Relaxed structures: Y3NbRu4

In Y3NbRu4, every Nb atom was replaced by Ti or Mo. Each began in the structure of Y3NbRu4, and the atoms and the lattice relaxed within its symmetry.

Y3NbRu4 (P4/mmm), relaxed in LDA (VASP):
{"group": "P4/mmm", "cell": {"a": 3.243, "c": 13.35}, "sites": [["Nb", "1b", 0, 0, 0.5], ["Ru", "2h", 0.5, 0.5, 0.1291], ["Ru", "2h", 0.5, 0.5, 0.3917], ["Y", "1a", 0, 0, 0], ["Y", "2g", 0, 0, 0.2518]]}

Y3NbRu4 (P4/mmm), relaxed in TM (VASP):
{"group": "P4/mmm", "cell": {"a": 3.291, "c": 13.538}, "sites": [["Nb", "1b", 0, 0, 0.5], ["Ru", "2h", 0.5, 0.5, 0.129], ["Ru", "2h", 0.5, 0.5, 0.3923], ["Y", "1a", 0, 0, 0], ["Y", "2g", 0, 0, 0.2525]]}

Y3NbRu4 (P4/mmm), relaxed in LAK (VASP):
{"group": "P4/mmm", "cell": {"a": 3.369, "c": 13.808}, "sites": [["Nb", "1b", 0, 0, 0.5], ["Ru", "2h", 0.5, 0.5, 0.129], ["Ru", "2h", 0.5, 0.5, 0.3925], ["Y", "1a", 0, 0, 0], ["Y", "2g", 0, 0, 0.252]]}

Y3NbRu4 (P4/mmm), relaxed in HSEsol (our DFT code):
{"group": "P4/mmm", "cell": {"a": 3.258, "c": 13.457}, "sites": [["Nb", "1b", 0, 0, 0.5], ["Ru", "2h", 0.5, 0.5, 0.1289], ["Ru", "2h", 0.5, 0.5, 0.3927], ["Y", "1a", 0, 0, 0], ["Y", "2g", 0, 0, 0.2523]]}

Y3NbRu4 (P4/mmm), relaxed in HSE06 (our DFT code):
{"group": "P4/mmm", "cell": {"a": 3.286, "c": 13.57}, "sites": [["Nb", "1b", 0, 0, 0.5], ["Ru", "2h", 0.5, 0.5, 0.129], ["Ru", "2h", 0.5, 0.5, 0.3931], ["Y", "1a", 0, 0, 0], ["Y", "2g", 0, 0, 0.2524]]}

Y3TiRu4 (P4/mmm), relaxed in PBEsol (our DFT code):
{"group": "P4/mmm", "cell": {"a": 3.253, "c": 13.309}, "sites": [["Ru", "2h", 0.5, 0.5, 0.1302], ["Ru", "2h", 0.5, 0.5, 0.3934], ["Ti", "1b", 0, 0, 0.5], ["Y", "1a", 0, 0, 0], ["Y", "2g", 0, 0, 0.2576]]}

Y3TiRu4 (P4/mmm), relaxed in TM (VASP):
{"group": "P4/mmm", "cell": {"a": 3.276, "c": 13.398}, "sites": [["Ru", "2h", 0.5, 0.5, 0.13], ["Ru", "2h", 0.5, 0.5, 0.3933], ["Ti", "1b", 0, 0, 0.5], ["Y", "1a", 0, 0, 0], ["Y", "2g", 0, 0, 0.2578]]}

Y3TiRu4 (P4/mmm), relaxed in LAK (VASP):
{"group": "P4/mmm", "cell": {"a": 3.348, "c": 13.677}, "sites": [["Ru", "2h", 0.5, 0.5, 0.13], ["Ru", "2h", 0.5, 0.5, 0.3941], ["Ti", "1b", 0, 0, 0.5], ["Y", "1a", 0, 0, 0], ["Y", "2g", 0, 0, 0.2579]]}

Y3MoRu4 (P4/mmm), relaxed in PBEsol (our DFT code):
{"group": "P4/mmm", "cell": {"a": 3.251, "c": 13.397}, "sites": [["Mo", "1b", 0, 0, 0.5], ["Ru", "2h", 0.5, 0.5, 0.1301], ["Ru", "2h", 0.5, 0.5, 0.3952], ["Y", "1a", 0, 0, 0], ["Y", "2g", 0, 0, 0.2538]]}

Y3MoRu4 (P4/mmm), relaxed in LDA (VASP):
{"group": "P4/mmm", "cell": {"a": 3.226, "c": 13.272}, "sites": [["Mo", "1b", 0, 0, 0.5], ["Ru", "2h", 0.5, 0.5, 0.13], ["Ru", "2h", 0.5, 0.5, 0.3943], ["Y", "1a", 0, 0, 0], ["Y", "2g", 0, 0, 0.2539]]}

Y3MoRu4 (P4/mmm), relaxed in TM (VASP):
{"group": "P4/mmm", "cell": {"a": 3.273, "c": 13.469}, "sites": [["Mo", "1b", 0, 0, 0.5], ["Ru", "2h", 0.5, 0.5, 0.1299], ["Ru", "2h", 0.5, 0.5, 0.3948], ["Y", "1a", 0, 0, 0], ["Y", "2g", 0, 0, 0.2542]]}

Y3MoRu4 (P4/mmm), relaxed in LAK (VASP):
{"group": "P4/mmm", "cell": {"a": 3.347, "c": 13.755}, "sites": [["Mo", "1b", 0, 0, 0.5], ["Ru", "2h", 0.5, 0.5, 0.1302], ["Ru", "2h", 0.5, 0.5, 0.3967], ["Y", "1a", 0, 0, 0], ["Y", "2g", 0, 0, 0.2533]]}

Y3MoRu4 (P4/mmm), relaxed in HSEsol (our DFT code):
{"group": "P4/mmm", "cell": {"a": 3.245, "c": 13.339}, "sites": [["Mo", "1b", 0, 0, 0.5], ["Ru", "2h", 0.5, 0.5, 0.1297], ["Ru", "2h", 0.5, 0.5, 0.396], ["Y", "1a", 0, 0, 0], ["Y", "2g", 0, 0, 0.2532]]}

Y3MoRu4 (P4/mmm), relaxed in HSE06 (our DFT code):
{"group": "P4/mmm", "cell": {"a": 3.272, "c": 13.462}, "sites": [["Mo", "1b", 0, 0, 0.5], ["Ru", "2h", 0.5, 0.5, 0.1297], ["Ru", "2h", 0.5, 0.5, 0.3965], ["Y", "1a", 0, 0, 0], ["Y", "2g", 0, 0, 0.2532]]}
